Relaxed structures: MgCdZn4O6

Films of MgCdZn4O6 with (100) faces were cut to different thicknesses. Each has the bulk's composition, and bare surfaces. Indices refer to the conventional cell of the ordered crystal (C2/m). On the tetragonal axes of the simpler crystal in which Mg and Cd aren't told apart, (100) is of the type {001}. The in-plane lattice was held at the bulk's, and all atoms relaxed.

MgCdZn4O6 (C2/m), relaxed in PBEsol (VASP):
{"group": "C2/m", "cell": {"a": 13.372, "b": 3.069, "c": 6.186, "beta": 103.68}, "sites": [["Cd", "2c", 0, 0, 0.5], ["Mg", "2a", 0, 0, 0], ["O", "4i", 0.0054, 0.5, 0.2292], ["O", "4i", 0.1649, 0, 0.0741], ["O", "4i", 0.1759, 0, 0.5942], ["Zn", "4i", 0.1671, 0.5, 0.328], ["Zn", "4i", 0.1711, 0.5, 0.8387]]}

The (100) surface of MgCdZn4O6 (C2/m), 6.5 Å film, relaxed in r2SCAN (VASP):
12
Lattice="3.0698 0 0 0 6.1952 0 0 0 17.57" pbc="T T F"
O 1.535 4.681 6.496
Zn 0 0.064 6.637
O 1.535 1.584 6.629
Zn 0 3.103 6.637
O 0 0.198 8.785
Mg 1.535 1.584 8.785
O 0 2.97 8.785
Cd 1.535 4.681 8.785
Zn 0 0.064 10.933
O 1.535 1.584 10.941
Zn 0 3.103 10.933
O 1.535 4.681 11.074

The (100) surface of MgCdZn4O6 (C2/m), 6.5 Å film, relaxed in PBEsol (VASP):
12
Lattice="3.0686 0 0 0 6.1865 0 0 0 17.57" pbc="T T F"
O 1.534 4.675 6.493
Zn 0 0.061 6.637
O 1.534 1.582 6.624
Zn 0 3.102 6.637
O 0 0.194 8.785
Mg 1.534 1.582 8.785
O 0 2.969 8.785
Cd 1.534 4.675 8.785
Zn 0 0.061 10.933
O 1.534 1.582 10.946
Zn 0 3.102 10.933
O 1.534 4.675 11.077

The (100) surface of MgCdZn4O6 (C2/m), 13.0 Å film, relaxed in r2SCAN (VASP):
24
Lattice="3.0698 0 0 0 6.1952 0 0 0 24.0663" pbc="T T F"
O 1.535 4.689 6.485
Zn 0 0.061 6.636
O 1.535 1.576 6.638
Zn 0 3.095 6.642
O 0 0.2 8.82
Mg 1.535 1.595 8.801
O 0 2.982 8.781
Cd 1.535 4.684 8.768
O 1.535 1.621 10.945
Zn 0 0.078 10.966
Zn 0 3.127 10.998
O 1.535 4.674 11.05
O 0 0.077 13.017
Zn 1.535 1.625 13.068
O 0 3.13 13.121
Zn 1.535 4.674 13.1
O 1.535 4.551 15.246
Cd 0 0.067 15.298
O 1.535 1.77 15.286
Mg 0 3.156 15.265
Zn 1.535 1.656 17.425
O 0 3.176 17.429
Zn 1.535 4.691 17.43
O 0 0.063 17.581

The (100) surface of MgCdZn4O6 (C2/m), 13.0 Å film, relaxed in PBEsol (VASP):
24
Lattice="3.0686 0 0 0 6.1865 0 0 0 24.0663" pbc="T T F"
O 1.534 4.689 6.483
Zn 0 0.07 6.64
O 1.534 1.58 6.636
Zn 0 3.107 6.648
O 0 0.202 8.821
Mg 1.534 1.599 8.799
O 0 2.987 8.783
Cd 1.534 4.684 8.768
O 1.534 1.619 10.948
Zn 0 0.076 10.964
Zn 0 3.124 10.998
O 1.534 4.67 11.049
O 0 0.075 13.017
Zn 1.534 1.621 13.068
O 0 3.126 13.119
Zn 1.534 4.669 13.102
O 1.534 4.543 15.245
Cd 0 0.061 15.299
O 1.534 1.758 15.283
Mg 0 3.146 15.267
Zn 1.534 1.638 17.419
O 0 3.165 17.431
Zn 1.534 4.675 17.426
O 0 0.056 17.583

The (100) surface of MgCdZn4O6 (C2/m), 19.5 Å film, relaxed in r2SCAN (VASP):
36
Lattice="3.0698 0 0 0 6.1952 0 0 0 30.5625" pbc="T T F"
O 1.535 4.689 6.481
Zn 0 0.069 6.628
O 1.535 1.577 6.631
Zn 0 3.106 6.635
O 0 0.195 8.815
Mg 1.535 1.592 8.793
O 0 2.98 8.774
Cd 1.535 4.681 8.768
O 1.535 1.615 10.932
Zn 0 0.069 10.962
Zn 0 3.11 10.994
O 1.535 4.663 11.055
O 0 0.086 13.007
Zn 1.535 1.62 13.061
O 0 3.106 13.125
Zn 1.535 4.659 13.103
O 1.535 4.562 15.221
Cd 0 0.07 15.281
O 1.535 1.774 15.342
Mg 0 3.168 15.281
O 0 3.23 17.437
Zn 1.535 1.676 17.46
Zn 1.535 4.716 17.501
O 0 0.055 17.556
O 1.535 1.673 19.508
Zn 0 0.071 19.601
Zn 0 3.225 19.569
O 1.535 4.721 19.63
O 0 6.14 21.747
Cd 1.535 1.655 21.794
O 0 3.355 21.789
Mg 1.535 4.743 21.769
Zn 0 0.071 23.934
Zn 0 3.229 23.928
O 1.535 4.759 23.931
O 1.535 1.646 24.082

The (100) surface of MgCdZn4O6 (C2/m), 19.5 Å film, relaxed in PBEsol (VASP):
36
Lattice="3.0686 0 0 0 6.1865 0 0 0 30.5625" pbc="T T F"
O 1.534 4.684 6.481
Zn 0 0.064 6.636
O 1.534 1.573 6.633
Zn 0 3.102 6.644
O 0 0.195 8.82
Mg 1.534 1.595 8.794
O 0 2.984 8.776
Cd 1.534 4.679 8.769
O 1.534 1.619 10.934
Zn 0 0.075 10.959
Zn 0 3.119 10.997
O 1.534 4.662 11.058
O 0 0.09 13.005
Zn 1.534 1.621 13.058
O 0 3.102 13.125
Zn 1.534 4.664 13.106
O 1.534 4.56 15.214
Cd 0 0.07 15.281
O 1.534 1.767 15.348
Mg 0 3.163 15.281
O 0 3.224 17.438
Zn 1.534 1.663 17.456
Zn 1.534 4.705 17.504
O 0 0.05 17.558
O 1.534 1.664 19.505
Zn 0 0.065 19.603
Zn 0 3.207 19.566
O 1.534 4.707 19.629
O 0 6.131 21.742
Cd 1.534 1.648 21.794
O 0 3.342 21.787
Mg 1.534 4.732 21.768
Zn 0 0.076 23.927
Zn 0 3.224 23.918
O 1.534 4.753 23.929
O 1.534 1.643 24.081
